Relaxed structures: KO3Br

In KO3Br, every Br atom was replaced by Cl or I. Each began in the structure of KO3Br, and the atoms and the lattice relaxed within its symmetry.

KO3Cl (R3m), relaxed in PBE (VASP):
{"group": "R3m", "cell": {"a": 5.796, "c": 9.267}, "sites": [["Cl", "3a", 0, 0, 0.4934], ["K", "3a", 0, 0, 0.9952], ["O", "9b", 0.0544, 0.5272, 0.0988]]}

KO3I (R3m), unstable to distortion according to a learned potential, relaxed in PBE (VASP):
{"group": "R3m", "cell": {"a": 6.29, "c": 8.246}, "sites": [["I", "3a", 0, 0, 0.5211], ["K", "3a", 0, 0, 0.0101], ["O", "9b", 0.034, 0.517, 0.0846]]}

KO3Cl (R3m), held on the lattice of KO3Br, relaxed in PBE (VASP):
{"group": "R3m", "cell": {"a": 6.049, "c": 8.788}, "sites": [["Cl", "3a", 0, 0, 0.4956], ["K", "3a", 0, 0, 0.9965], ["O", "9b", 0.0658, 0.5329, 0.0976]]}
